Computed properties of Pt2Pd2SiGe (P4mm)

Pt2Pd2SiGe was derived from PtPdSi (Pnma; itself a constructed crystal) by relaxing it anew from a structure of space group P4/nmm, then making a 1 + 1 superlattice of Si and Ge (001) planes (on the ordered crystal's own axes).

We optimised the atoms and lattice with plane-wave r2SCAN in VASP, keeping the symmetry. We then ran the hybrid sX-LDA (VASP) on the result. For comparison we relaxed it with PBEsol (VASP) and the machine-learned potential PET-OMat-S.

Computing times, on virtual CPUs of a shared Intel Xeon server
Method | k-points | One run
r2SCAN (VASP) | 10×10×6 | not given
r2SCAN (GPAW) | 10×10×6 | 1.7 min on 6 CPUs
PBEsol (VASP) | 10×10×6 | not given
SCAN (VASP) | 10×10×6 | not given
sX-LDA (VASP) | 10×10×6 | not given
PET-OMat-S | n/a | under 1 s on 1 CPU
One run is the wall time to compute the 6-atom cell from scratch, at fixed geometry with those k-points, plus any analysis of its bands, orbitals and charges, which differs between methods. sX-LDA (VASP) takes its exact exchange from every second k-point along each axis.

sX-LDA tends to make a metal's bands too wide and its moments too large, so a GGA is often nearer to measurement. sX-LDA is the LDA with full exact exchange under Thomas-Fermi (exponential) screening. This is VASP's form of it, with one range for all crystals, so its errors needn't be those of other published forms. The density of states is a broadened average over interpolated bands, and can be 20% or more from the value at the Fermi level itself.

The crystal is tetragonal (P4mm). Its primitive cell in POSCAR format:
Pt2Pd2SiGe
1.0
3.8388 0 0
0 3.8388 0
0 0 6.3194
Ge Si Pd Pt
1 1 2 2
Direct
0.5 0 0.7437
0 0.5 0.2516
0.5 0 0.3677
0 0.5 0.6156
0 0 0.0107
0.5 0.5 0.0107

At 0 K, PET-OMat-S finds no imaginary vibration in a supercell of 48 atoms.

Property | r2SCAN | sX-LDA | PBEsol | PET-OMat-S
Formation energy (eV/atom) | −0.566 | n/a | −0.580 | −0.545
Volume per atom (Å³) | 15.52 | n/a | 15.19 | 15.80
Bulk modulus (GPa) | n/a | n/a | n/a | 161
Density of states within 0.4 eV of E_F (states/eV per atom) | 0.20 | 0.15 | 0.20 | n/a

It has no band gap in r2SCAN, and the states at the Fermi level are mainly Pd d and Pt d. It has none in sX-LDA either.